Computed properties of ThCo2 (P6/mmm)

ThCo2 was derived from ThNi2 (P6/mmm) by replacing Ni by Co.

Our DFT code relaxed the cell in r2SCAN, with our DFT code's soft PAW datasets, plane waves to 500 eV, Gaussian smearing of 0.1 eV. A copy was also relaxed with PBEsol (VASP), the machine-learned potential PET-OMat-S and rVV10 (our DFT code).

Computing times, on virtual CPUs of a shared Intel Xeon (Granite Rapids) server
Method | k-points | One run
r2SCAN (our DFT code) | 10×10×10 | 34 s on 1 CPU
r2SCAN (VASP) | 10×10×10 | not given
PBEsol (VASP) | 10×10×10 | not given
rVV10 (our DFT code) | 10×10×10 | 8.1 s on 1 CPU
r2SCAN+rVV10 (our DFT code) | 10×10×10 | 39 s on 1 CPU
PET-OMat-S | n/a | under 1 s on 1 CPU
One run is the wall time to compute the 3-atom cell from scratch, at fixed geometry with those k-points, plus any analysis of its bands, orbitals and charges, which differs between methods.

The properties listed below are for a state with no moment on Co. The Fermi velocity is from interpolated bands, which at times puts it 10 to 20% too low. The density of states is a broadened average over interpolated bands, and can be 20% or more from the value at the Fermi level itself. A review of the runs doubts the density of states, as the average over energy may be far from the value at the Fermi level itself, and can even change the other way. A review of the runs doubts the formation energy from r2SCAN (our DFT code) and r2SCAN+rVV10 (our DFT code), as a missing or small moment may come from starting with too little spin, or none.

Formation energy (eV/atom): r2SCAN gives −0.017, PBEsol gives −0.232, PET-OMat-S gives −0.231, rVV10 gives −0.261
Volume per atom (Å³): r2SCAN gives 17.58, PBEsol gives 17.11, PET-OMat-S gives 17.86, rVV10 gives 18.30
Bulk modulus (GPa): PET-OMat-S gives 102
Density of states at E_F (states/eV per atom): r2SCAN gives 1.24, PBEsol gives 1.18, rVV10 gives 1.33
Mean Fermi velocity (10⁵ m/s): r2SCAN gives 1.5, PBEsol gives 1.4, rVV10 gives 1.3

It has no band gap in r2SCAN, and the states at the Fermi level are mainly Co d.

At 0 K, PET-OMat-S finds no imaginary vibration in a supercell of 24 atoms.

The crystal is hexagonal (P6/mmm). Its primitive cell in extended XYZ format, in Å:
3
Lattice="3.96 0 0 -1.98 3.4295 0 0 0 3.8831" pbc="T T T"
Co 0 2.286 1.942
Co 1.98 1.143 1.942
Th 0 0 0